Relaxed structures: AlVSe2Te2

In a sheet of AlVSe2Te2, every V atom was replaced by P, Nb or Ta. Each began in the structure of AlVSe2Te2, and the atoms and the in-plane lattice relaxed within its symmetry.

A sheet of AlVSe2Te2, spin-polarized, relaxed in PBEsol (GPAW):
6
Lattice="3.2944 0 0 0 6.5552 0 0 0 16.1098" pbc="T T F"
Te 0 4.5 6.368
Se 1.647 1.177 6.468
V 0 0.193 7.953
Al 1.647 3.104 8.188
Se 0 1.986 9.638
Te 1.647 5.428 9.698

A sheet of AlPSe2Te2, relaxed in PBEsol (GPAW):
6
Lattice="3.4196 0 0 0 6.5079 0 0 0 16.2652" pbc="T T F"
Te 0 4.379 6.401
Se 1.71 1.163 6.688
P 0 0.138 8.107
Al 1.71 3.149 8.266
Se 0 2.056 9.65
Te 1.71 5.386 9.812

A sheet of AlNbSe2Te2, relaxed in PBEsol (GPAW):
6
Lattice="3.3498 0 0 0 6.7632 0 0 0 16.4314" pbc="T T F"
Te 0 4.593 6.534
Se 1.675 1.256 6.605
Nb 0 0.171 8.189
Al 1.675 3.202 8.325
Se 0 2.147 9.803
Te 1.675 5.538 9.973

A sheet of AlTaSe2Te2, relaxed in PBEsol (GPAW):
6
Lattice="3.3982 0 0 0 6.7556 0 0 0 16.4314" pbc="T T F"
Te 0 4.598 6.545
Se 1.699 1.216 6.635
Ta 0 0.154 8.224
Al 1.699 3.207 8.283
Se 0 2.176 9.768
Te 1.699 5.538 9.973

A sheet of AlPSe2Te2, held on the lattice of AlVSe2Te2, relaxed in PBEsol (GPAW):
6
Lattice="3.2934 0 0 0 6.556 0 0 0 16.1098" pbc="T T F"
Te 0 4.439 6.271
Se 1.647 1.186 6.578
P 0 0.143 8.001
Al 1.647 3.186 8.145
Se 0 2.048 9.577
Te 1.647 5.389 9.74
